Computed properties of Hf2ZrAl (Pmm2)

Hf2ZrAl was modelled from HfZr (P-6m2) by replacing 50% of the Zr by Al in an ordered pattern.

How was it computed?
Structure relaxed by PBEsol in the program VASP. Also run on that structure: r2SCAN (VASP). Relaxed separately: the machine-learned potential PET-OMat-S.

Computing times, on virtual CPUs of a shared server
Method | k-points | One run
PBEsol (VASP) | 12×8×7 | 70 s on 1 CPU
r2SCAN (VASP) | 12×8×7 | 3.7 min on 1 CPU
PET-OMat-S | n/a | under 1 s on 1 CPU
One run is the wall time to compute the 4-atom cell from scratch, at fixed geometry with those k-points, plus any analysis of its bands, orbitals and charges, which differs between methods.

The density of states is a broadened average over interpolated bands, and can be 20% or more from the value at the Fermi level itself. The k-mesh alone can make changes of about 3% in the density of states, so its trend here is hardly resolved.

Where are the atoms?
data_Hf2ZrAl
_symmetry_space_group_name_H-M 'Pmm2'
_symmetry_Int_Tables_number 25
_cell_length_a 3.091
_cell_length_b 4.962
_cell_length_c 5.289
_cell_angle_alpha 90
_cell_angle_beta 90
_cell_angle_gamma 90
loop_
_atom_site_label
_atom_site_fract_x
_atom_site_fract_y
_atom_site_fract_z
Al1 0 0 0.0081
Zr1 0.5 0 0.5166
Hf1 0.5 0.5 0.1481
Hf2 0 0.5 0.6606

What does the calculation predict?
Formation energy (eV/atom): PBEsol gives −0.156, PET-OMat-S gives −0.141
Density of states within 0.4 eV of E_F (states/eV per atom): PBEsol gives 0.92, r2SCAN gives 0.84

What is known of its stability?
At 0 K, PBEsol finds almost no stiffness against one strain.